CdAl2O2S2 (Cc)

This crystal was derived from PbAl2O2S2 (Cc; itself made from PbAl2S4 by substitution) by replacing Pb by Cd.

Structure relaxed by PBEsol in the program VASP. Also run on that structure: the hybrid HSE06@PBE (GPAW). Relaxed separately: the machine-learned potential SevenNet-0.

Computing times, on virtual CPUs of a shared server
Method | k-points | One run
PBEsol (VASP) | 6×6×3 | not given
LAK (VASP) | 6×6×3 | not given
HSE06@PBE (GPAW) | 3×3×2 | 3.5 min on 4 CPUs
SevenNet-0 | n/a | under 1 s on 1 CPU
One run is the wall time to compute the 14-atom cell from scratch, at fixed geometry with those k-points, plus any analysis of its bands, orbitals and charges, which differs between methods.

The cell's proportions changed by 33% as it relaxed. The formation energy's elemental references include the S8 molecule. In PBEsol, the valence edge lies off the points of symmetry and was only roughly located, which at times puts the hole mass 10% or more off.

The crystal is monoclinic (Cc). Its primitive cell in POSCAR format:
CdAl2O2S2
1.0
-3.3143 -4.7568 0.7368
-5.7976 -0.022 0.7368
1.976 1.0364 -10.1051
O Al S Cd
4 4 4 2
Direct
0.3893 0.8542 0.4447
0.8542 0.3893 0.9447
0.9218 0.4692 0.3697
0.4692 0.9218 0.8697
0.2175 0.227 0.4735
0.7508 0.7603 0.5019
0.227 0.2175 0.9735
0.7603 0.7508 0.0019
0.6469 0.2087 0.526
0.2087 0.6469 0.026
0.5095 0.0406 0.1767
0.0406 0.5095 0.6767
0.5051 0.4993 0.2576
0.4993 0.5051 0.7577

At 0 K, SevenNet-0 finds no imaginary vibration in a supercell of 56 atoms.

Property | Method and value
Band gap (eV) | PBEsol gives 2.20, HSE06@PBE gives 3.34
Formation energy (eV/atom) | PBEsol gives −1.566, SevenNet-0 gives −1.552
Volume per atom (Å³) | PBEsol gives 19.23, SevenNet-0 gives 21.52
Bulk modulus (GPa) | SevenNet-0 gives 20
Harmonic-mean electron mass (m_e) | PBEsol gives 0.314
Harmonic-mean hole mass (m_e) | PBEsol gives 1.91

In PBEsol the gap is indirect; the valence edge is mainly S p.